Crystal record: Zr2Au4Mg3 (P-3m1)

Zr2Au4Mg3 was modelled from Zr2Au4Zn3 (C2/m) by replacing Zn by Mg.

How was it computed?
The geometry is from r2SCAN (our DFT code, 500 eV cutoff) under symmetry constraints. Values from the machine-learned potential PET-MAD-S 1.6 follow a separate relaxation.

Computing times, on virtual CPUs of a shared AMD EPYC server
Method | k-points | One run
r2SCAN (our DFT code) | 8×8×4 | 1.9 min on 1 CPU
r2SCAN (VASP) | 8×8×4 | not given
r2SCAN+SOC (our DFT code) | 8×8×4 | 3.1 min on 2 CPUs
HSE06 (our DFT code) | 8×8×4 | 1.7 min on 8 CPUs
PET-MAD-S 1.6 | n/a | under 1 s on 1 CPU
One run is the wall time to compute the 9-atom cell from scratch, at fixed geometry with those k-points, plus any analysis of its bands, orbitals and charges, which differs between methods.

The cell's proportions changed by 22% as it relaxed. A machine-learned potential finds that this structure, once disturbed, distorts and gains at least 10 meV per atom. The density of states is a broadened average over interpolated bands, and can be 20% or more from the value at the Fermi level itself.

Where are the atoms?
The crystal is trigonal (P-3m1). Its primitive cell in POSCAR format:
Zr2Au4Mg3
1.0
4.0264 -2.3316 0.3102
4.0264 2.3316 0.3102
-0.7016 0 9.1084
Mg Zr Au
3 2 4
Direct
0 0 0
0.3334 0.3334 0.4226
0.6666 0.6666 0.5774
0.3333 0.3333 0.7843
0.6667 0.6667 0.2157
0 0 0.3435
0 0 0.6565
0.3333 0.3333 0.0944
0.6667 0.6667 0.9056

What is known of its stability?
At 0 K, PET-MAD-S 1.6 finds it unstable, with imaginary vibration in a supercell of 36 atoms (down to 34i cm⁻¹).

What does the calculation predict?
Property | r2SCAN | PET-MAD-S 1.6
Formation energy (eV/atom) | −0.521 | −0.507
Volume per atom (Å³) | 19.11 | 19.26
Bulk modulus (GPa) | n/a | 87
Density of states at E_F (states/eV per atom) | 0.45 | n/a

It has no band gap in r2SCAN. It has none in HSE06 either.